Relaxed structures: IrCo2NiAl4

In IrCo2NiAl4, one Al atom in 16 (next to 6 Al, 4 Co, 3 Ir and 1 Ni) was replaced by Zn or Ge. All runs used one cell of 32 atoms, in which the atoms and the lattice relaxed.

IrCo2NiAl4 (R-3m), spin-polarized, relaxed in PBEsol (VASP):
{"group": "R-3m", "cell": {"a": 4.084, "c": 20.009}, "sites": [["Al", "6c", 0, 0, 0.1225], ["Al", "6c", 0, 0, 0.3729], ["Co", "6c", 0, 0, 0.2502], ["Ir", "3b", 0, 0, 0.5], ["Ni", "3a", 0, 0, 0]]}

Zn substituting for Al (next to 6 Al, 4 Co, 3 Ir and 1 Ni) in IrCo2NiAl4 (R-3m), 1 in 16, spin-polarized, relaxed in PBEsol (VASP):
{"group": "R3m", "cell": {"a": 8.169, "c": 19.999}, "sites": [["Al", "3a", 0, 0, 0.1231], ["Al", "3a", 0, 0, 0.3728], ["Al", "3a", 0, 0, 0.6271], ["Al", "9b", 0.0001, 0.5001, 0.8772], ["Al", "9b", 0.0004, 0.5002, 0.3729], ["Al", "9b", 0.0012, 0.5006, 0.6266], ["Al", "9b", 0.1671, 0.3342, 0.4561], ["Co", "3a", 0, 0, 0.2506], ["Co", "3a", 0, 0, 0.7496], ["Co", "9b", 0.0024, 0.5012, 0.2504], ["Co", "9b", 0.1669, 0.3338, 0.0826], ["Ir", "3a", 0, 0, 0.4996], ["Ir", "9b", 0.1675, 0.335, 0.8329], ["Ni", "3a", 0, 0, 0.0017], ["Ni", "9b", 0.0005, 0.5002, 0.9999], ["Zn", "3a", 0, 0, 0.8797]]}

Ge substituting for Al (next to 6 Al, 4 Co, 3 Ir and 1 Ni) in IrCo2NiAl4 (R-3m), 1 in 16, spin-polarized, relaxed in PBEsol (VASP):
{"group": "R3m", "cell": {"a": 8.173, "c": 20.021}, "sites": [["Al", "3a", 0, 0, 0.3726], ["Al", "3a", 0, 0, 0.627], ["Al", "3a", 0, 0, 0.8773], ["Al", "9b", 0.004, 0.502, 0.372], ["Al", "9b", 0.1667, 0.3334, 0.9606], ["Al", "9b", 0.1668, 0.3337, 0.4559], ["Al", "9b", 0.1682, 0.3363, 0.212], ["Co", "3a", 0, 0, 0.2488], ["Co", "3a", 0, 0, 0.7503], ["Co", "9b", 0.004, 0.502, 0.7506], ["Co", "9b", 0.167, 0.334, 0.5831], ["Ge", "3a", 0, 0, 0.1207], ["Ir", "3a", 0, 0, 0.4994], ["Ir", "9b", 0.1677, 0.3354, 0.8333], ["Ni", "3a", 0, 0, 0.0004], ["Ni", "9b", 0.0005, 0.5003, 0.0002]]}
